Hexagonal PtMn7 from first principles

PtMn7 was derived from PdNi7 (P-6m2) by replacing Pd by Pt, then replacing Ni by Mn.

We optimised the atoms and lattice with plane-wave PBEsol in our DFT code, keeping the symmetry. We then ran the hybrid HSE06 (our DFT code) on the result. For comparison we relaxed it with the machine-learned potential SevenNet-0.

Computing times, on virtual CPUs of a shared AMD EPYC server
Method | k-points | One run
PBEsol (our DFT code) | 9×9×10 | 64 s on 1 CPU
r2SCAN (VASP) | 9×9×10 | not given
HSE06 (our DFT code) | 7×7×8 | 2.5 min on 6 CPUs
RPA@PBEsol (VASP) | n/a | not given
SevenNet-0 | n/a | under 1 s on 1 CPU
PBEsol+DMFT (w2dynamics) | 12×12×12 | not given
One run is the wall time to compute the 8-atom cell from scratch, at fixed geometry with those k-points, plus any analysis of its bands, orbitals and charges, which differs between methods. The RPA's time for a cell covers about twenty starts of its program, on the primitive cell and several k-meshes, which count as one run. DMFT's k-points and times are for primitive cells, which can have fewer atoms, and one run covers its bands and all the iterations of its loop.

The properties listed below are for a state with no moment on Mn. The formation energy's elemental references include antiferromagnetic fcc Mn. HSE06 tends to make a metal's bands too wide and its moments too large, so a GGA is often nearer to measurement. The density of states is a broadened average over interpolated bands, and can be 20% or more from the value at the Fermi level itself.

Property | PBEsol | HSE06 | SevenNet-0
Formation energy (eV/atom) | −0.084 | n/a | −0.021
Volume per atom (Å³) | 10.92 | n/a | 11.64
Bulk modulus (GPa) | 310 | n/a | 302
Density of states at E_F (states/eV per atom) | 1.22 | 0.81 | n/a
Shear modulus (GPa) | 166 | n/a | 71
Debye temperature from elasticity (K) | 580 | n/a | 389
Highest phonon at Γ (cm⁻¹) | 305 | n/a | 346

It has no band gap in PBEsol, and the states at the Fermi level are mainly Mn d. It has none in HSE06 either. Dynamical mean-field theory (PBEsol+DMFT in w2dynamics; U = 6 eV and J = 0.76 eV on Mn d) describes the paramagnet at 600 K. Such results depend on U and J. The paramagnet is a Fermi liquid. It has a mass enhancement of 1.6 and unscreened d moments of up to 0.7 μB.

At 0 K, PBEsol finds no imaginary vibration at the zone centre. The RPA's numerical error is about 5 meV per atom in a crystal with a clear gap and 15 in one without (40 in a magnetic metal), or at times three times that, so it doesn't resolve smaller differences. Its formation energies count from magnetic elements whose own energies can be 0.1 to 0.2 eV per atom off. In RPA@PBEsol (VASP), at the PBEsol geometry and so with some strain energy, this crystal's formation energy from the elements is −0.033 eV/atom.

data_PtMn7
_symmetry_space_group_name_H-M 'P-6m2'
_symmetry_Int_Tables_number 187
_cell_length_a 5.03
_cell_length_b 5.03
_cell_length_c 3.987
_cell_angle_alpha 90
_cell_angle_beta 90
_cell_angle_gamma 120
loop_
_atom_site_label
_atom_site_fract_x
_atom_site_fract_y
_atom_site_fract_z
Mn1 0.6667 0.3333 0
Mn2 0.1753 0.3506 0
Mn3 0.0043 0.5022 0.5
Pt1 0 0 0.5